Relaxed structures: Zn2GeSiAs4

In Zn2GeSiAs4, every Si atom was replaced by V, Sn or Pb. Each began in the structure of Zn2GeSiAs4, and the atoms and the lattice relaxed within its symmetry.

Zn2GeSiAs4 (I-42m), relaxed in PBEsol (VASP):
{"group": "I-42m", "cell": {"a": 5.568, "c": 11.303}, "sites": [["As", "8i", 0.2434, 0.2434, 0.6268], ["Ge", "2a", 0, 0, 0], ["Si", "2b", 0, 0, 0.5], ["Zn", "4d", 0, 0.5, 0.25]]}

Zn2GeVAs4 (I-42m), spin-polarized, not the ground state, relaxed in PBEsol (VASP):
{"group": "I-42m", "cell": {"a": 5.671, "c": 11.01}, "sites": [["As", "8i", 0.2448, 0.2448, 0.6233], ["Ge", "2a", 0, 0, 0], ["V", "2b", 0, 0, 0.5], ["Zn", "4d", 0, 0.5, 0.25]]}

Zn2GeSnAs4 (I-42m), relaxed in PBEsol (VASP):
{"group": "I-42m", "cell": {"a": 5.76, "c": 11.423}, "sites": [["As", "8i", 0.2362, 0.2362, 0.1341], ["Ge", "2a", 0, 0, 0], ["Sn", "2b", 0, 0, 0.5], ["Zn", "4d", 0, 0.5, 0.25]]}

Zn2GePbAs4 (I-42m), relaxed in PBEsol (VASP):
{"group": "I-42m", "cell": {"a": 5.833, "c": 11.42}, "sites": [["As", "8i", 0.2294, 0.2294, 0.1368], ["Ge", "2a", 0, 0, 0], ["Pb", "2b", 0, 0, 0.5], ["Zn", "4d", 0, 0.5, 0.25]]}

Zn2GeVAs4 (I-42m), held on the lattice of Zn2GeSiAs4, spin-polarized, relaxed in r2SCAN (VASP):
{"group": "I-42m", "cell": {"a": 5.566, "c": 11.356}, "sites": [["As", "8i", 0.2474, 0.2474, 0.6231], ["Ge", "2a", 0, 0, 0], ["V", "2b", 0, 0, 0.5], ["Zn", "4d", 0, 0.5, 0.25]]}

Zn2GeVAs4 (I-42m), held on the lattice of Zn2GeSiAs4, spin-polarized, relaxed in PBEsol (VASP):
{"group": "I-42m", "cell": {"a": 5.569, "c": 11.305}, "sites": [["As", "8i", 0.2444, 0.2444, 0.6233], ["Ge", "2a", 0, 0, 0], ["V", "2b", 0, 0, 0.5], ["Zn", "4d", 0, 0.5, 0.25]]}
